Relaxed structures: LaAlO3

A uniaxial stress strained LaAlO3 along [001]. Positive strain is tensile. Indices refer to the conventional cell of the ordered crystal (Imma). The atoms and the rest of the lattice relaxed, so that the only stress is the imposed one.

LaAlO3 (Imma), -1% uniaxial strain along [001], relaxed in PBEsol (VASP):
{"group": "Imma", "cell": {"a": 5.343, "b": 7.566, "c": 5.309}, "sites": [["Al", "4b", 0, 0, 0.5], ["La", "4e", 0, 0.25, 0.998], ["O", "4e", 0, 0.25, 0.4586], ["O", "8g", 0.25, 0.0216, 0.75]]}

LaAlO3 (Imma), +1% uniaxial strain along [001], relaxed in PBEsol (VASP):
{"group": "Imma", "cell": {"a": 5.334, "b": 7.511, "c": 5.416}, "sites": [["Al", "4b", 0, 0, 0.5], ["La", "4e", 0, 0.25, 0.9993], ["O", "4e", 0, 0.25, 0.4531], ["O", "8g", 0.25, 0.0239, 0.75]]}

LaAlO3 (Imma), +2% uniaxial strain along [001], relaxed in PBEsol (VASP):
{"group": "Imma", "cell": {"a": 5.33, "b": 7.484, "c": 5.47}, "sites": [["Al", "4b", 0, 0, 0.5], ["La", "4e", 0, 0.25, 0], ["O", "4e", 0, 0.25, 0.4509], ["O", "8g", 0.25, 0.0249, 0.75]]}

LaAlO3 (Imma), +2% uniaxial strain along [001], other dimensions held, relaxed in PBEsol (VASP):
{"group": "Imma", "cell": {"a": 5.339, "b": 7.539, "c": 5.47}, "sites": [["Al", "4b", 0, 0, 0.5], ["La", "4e", 0, 0.25, 0.9994], ["O", "4e", 0, 0.25, 0.4502], ["O", "8g", 0.25, 0.0254, 0.75]]}
